NiAgIr2 (P4mm)

NiAgIr2 was modelled from NiAgCu2 (P4mm; itself made from Ag by substitution) by replacing Cu by Ir.

Method
PBE: plane-wave DFT (VASP), gave the structure
SevenNet-0: machine-learned potential, relaxed for itself

Computing times, on virtual CPUs of a shared server
Method | k-points | One run
PBE (VASP) | 13×13×5 | 50 s on 1 CPU
r2SCAN (VASP) | 13×13×5 | 3.4 min on 1 CPU
SevenNet-0 | n/a | under 1 s on 1 CPU
One run is the wall time to compute the 4-atom cell from scratch, at fixed geometry with those k-points, plus any analysis of its bands, orbitals and charges, which differs between methods.

The properties listed below are for a state with no moment on Ni. The plasma energy is the unscreened one, from the bands' slopes on the Fermi surface, which was sampled on a fine grid of its own, and not on the k-mesh. It is not the plasmon's energy, which is shifted by transitions between bands. Among metals that have been measured, Drude fits to optical data mostly come within 10% of such values for simple and noble metals. They are up to about 40% lower for transition metals and their compounds, and lower still for strongly correlated ones. The mean over directions is a root mean square. Spin-orbit coupling can matter with Ir: in tests on metals with 5d elements, it lowered the plasma energy by 5% typically and 17% at most. The product ρλ of resistivity and mean free path follows from the Fermi surface alone, which was sampled on a fine grid of its own, and not on the k-mesh. It assumes one mean free path λ for all electrons, and gives neither ρ nor λ by itself. The smaller it is, the less resistivity a thin film's or wire's surfaces add. As a guide to real films it is rough: among metals that have been measured, fits to resistivity against thickness match it for some, and are larger for most, at times tenfold. The mean over directions is a harmonic one. Spin-orbit coupling can matter with Ir: in tests on W and Pt, it raised ρλ by 10 to 25%.

Properties
Method | Formation energy (eV/atom) | Volume per atom (Å³) | Drude plasma energy (mean over directions), in eV | Resistivity times mean free path, ρλ (mean over directions), in 10⁻¹⁶ Ω m²
PBE | 0.159 | 14.41 | 4.78 | 7.66
SevenNet-0 | 0.227 | 14.30 | n/a | n/a

It has no band gap in PBE, and the states at the Fermi level are mainly Ir d and Ni d.

Stability
At 0 K, SevenNet-0 finds no imaginary vibration in a supercell of 64 atoms. In PBE it is unstable against its elements.

Structure
The crystal is tetragonal (P4mm). Its primitive cell in extended XYZ format, in Å:
4
Lattice="2.7463 0 0 0 2.7463 0 0 0 7.6428" pbc="T T T"
Ni 1.373 1.373 5.6
Ir 1.373 1.373 2.068
Ir 0 0 3.902
Ag 0 0 7.536